Relaxed structures: Li4NCl

Biaxial strain was applied to Li4NCl in the (10-10) plane. Positive strain is tensile. Indices refer to the conventional cell of the ordered crystal (R-3m). The atoms and the rest of the lattice relaxed, so that the only stress is the imposed one.

Li4NCl (R-3m), relaxed in WC (GPAW):
{"group": "R-3m", "cell": {"a": 3.647, "c": 19.816}, "sites": [["Cl", "3b", 0, 0, 0.5], ["Li", "6c", 0, 0, 0.0971], ["Li", "6c", 0, 0, 0.3456], ["N", "3a", 0, 0, 0]]}

Li4NCl (R-3m), relaxed in optB88-vdW (CP2K):
{"group": "R-3m", "cell": {"a": 3.635, "c": 19.718}, "sites": [["Cl", "3b", 0, 0, 0.5], ["Li", "6c", 0, 0, 0.0969], ["Li", "6c", 0, 0, 0.3441], ["N", "3a", 0, 0, 0]]}

Li4NCl (R-3m), -1.5% biaxial strain in the (10-10) plane, relaxed in PBEsol (VASP):
{"group": "C2/m", "cell": {"a": 6.301, "b": 3.558, "c": 6.778, "beta": 108.09}, "sites": [["Cl", "2d", 0, 0.5, 0.5], ["Li", "4i", 0.1, 0, 0.2935], ["Li", "4i", 0.1524, 0.5, 0.9616], ["N", "2a", 0, 0, 0]]}

Li4NCl (R-3m), -1.5% biaxial strain in the (10-10) plane, relaxed in WC (GPAW):
{"group": "C2/m", "cell": {"a": 6.362, "b": 3.592, "c": 6.845, "beta": 108.09}, "sites": [["Cl", "2d", 0, 0.5, 0.5], ["Li", "4i", 0.1001, 0, 0.2936], ["Li", "4i", 0.1524, 0.5, 0.9615], ["N", "2a", 0, 0, 0]]}

Li4NCl (R-3m), -1.5% biaxial strain in the (10-10) plane, relaxed in optB88-vdW (CP2K):
{"group": "C2/m", "cell": {"a": 6.339, "b": 3.58, "c": 6.813, "beta": 108.14}, "sites": [["Cl", "2d", 0, 0.5, 0.5], ["Li", "4i", 0.0997, 0, 0.2929], ["Li", "4i", 0.1535, 0.5, 0.9652], ["N", "2a", 0, 0, 0]]}

Li4NCl (R-3m), +1.5% biaxial strain in the (10-10) plane, relaxed in PBEsol (VASP):
{"group": "C2/m", "cell": {"a": 6.219, "b": 3.666, "c": 6.955, "beta": 107.32}, "sites": [["Cl", "2d", 0, 0.5, 0.5], ["Li", "4i", 0.0946, 0, 0.2892], ["Li", "4i", 0.1564, 0.5, 0.9652], ["N", "2a", 0, 0, 0]]}

Li4NCl (R-3m), +1.5% biaxial strain in the (10-10) plane, relaxed in WC (GPAW):
{"group": "C2/m", "cell": {"a": 6.277, "b": 3.701, "c": 7.023, "beta": 107.31}, "sites": [["Cl", "2d", 0, 0.5, 0.5], ["Li", "4i", 0.0946, 0, 0.2894], ["Li", "4i", 0.1564, 0.5, 0.965], ["N", "2a", 0, 0, 0]]}

Li4NCl (R-3m), +1.5% biaxial strain in the (10-10) plane, relaxed in optB88-vdW (CP2K):
{"group": "C2/m", "cell": {"a": 6.257, "b": 3.689, "c": 6.988, "beta": 107.32}, "sites": [["Cl", "2d", 0, 0.5, 0.5], ["Li", "4i", 0.0946, 0, 0.2888], ["Li", "4i", 0.1579, 0.5, 0.9692], ["N", "2a", 0, 0, 0]]}

Li4NCl (R-3m), +3% biaxial strain in the (10-10) plane, relaxed in PBEsol (VASP):
{"group": "C2/m", "cell": {"a": 6.187, "b": 3.72, "c": 7.047, "beta": 107.02}, "sites": [["Cl", "2d", 0, 0.5, 0.5], ["Li", "4i", 0.0925, 0, 0.2872], ["Li", "4i", 0.1582, 0.5, 0.9667], ["N", "2a", 0, 0, 0]]}

Li4NCl (R-3m), +3% biaxial strain in the (10-10) plane, relaxed in WC (GPAW):
{"group": "C2/m", "cell": {"a": 6.244, "b": 3.756, "c": 7.115, "beta": 107.0}, "sites": [["Cl", "2d", 0, 0.5, 0.5], ["Li", "4i", 0.0925, 0, 0.2874], ["Li", "4i", 0.1582, 0.5, 0.9665], ["N", "2a", 0, 0, 0]]}

Li4NCl (R-3m), +3% biaxial strain in the (10-10) plane, relaxed in optB88-vdW (CP2K):
{"group": "C2/m", "cell": {"a": 6.226, "b": 3.744, "c": 7.079, "beta": 107.0}, "sites": [["Cl", "2d", 0, 0.5, 0.5], ["Li", "4i", 0.0928, 0, 0.2867], ["Li", "4i", 0.1599, 0.5, 0.9709], ["N", "2a", 0, 0, 0]]}

Li4NCl (R-3m), +3% biaxial strain in the (10-10) plane, other dimensions held, relaxed in PBEsol (VASP):
{"group": "C2/m", "cell": {"a": 6.256, "b": 3.72, "c": 7.053, "beta": 107.2}, "sites": [["Cl", "2d", 0, 0.5, 0.5], ["Li", "4i", 0.0936, 0, 0.2872], ["Li", "4i", 0.158, 0.5, 0.9676], ["N", "2a", 0, 0, 0]]}

Li4NCl (R-3m), +3% biaxial strain in the (10-10) plane, other dimensions held, relaxed in WC (GPAW):
{"group": "C2/m", "cell": {"a": 6.316, "b": 3.756, "c": 7.122, "beta": 107.19}, "sites": [["Cl", "2d", 0, 0.5, 0.5], ["Li", "4i", 0.0936, 0, 0.2875], ["Li", "4i", 0.1579, 0.5, 0.9674], ["N", "2a", 0, 0, 0]]}

Li4NCl (R-3m), +3% biaxial strain in the (10-10) plane, other dimensions held, relaxed in optB88-vdW (CP2K):
{"group": "C2/m", "cell": {"a": 6.295, "b": 3.744, "c": 7.088, "beta": 107.22}, "sites": [["Cl", "2d", 0, 0.5, 0.5], ["Li", "4i", 0.0938, 0, 0.2868], ["Li", "4i", 0.1595, 0.5, 0.9716], ["N", "2a", 0, 0, 0]]}
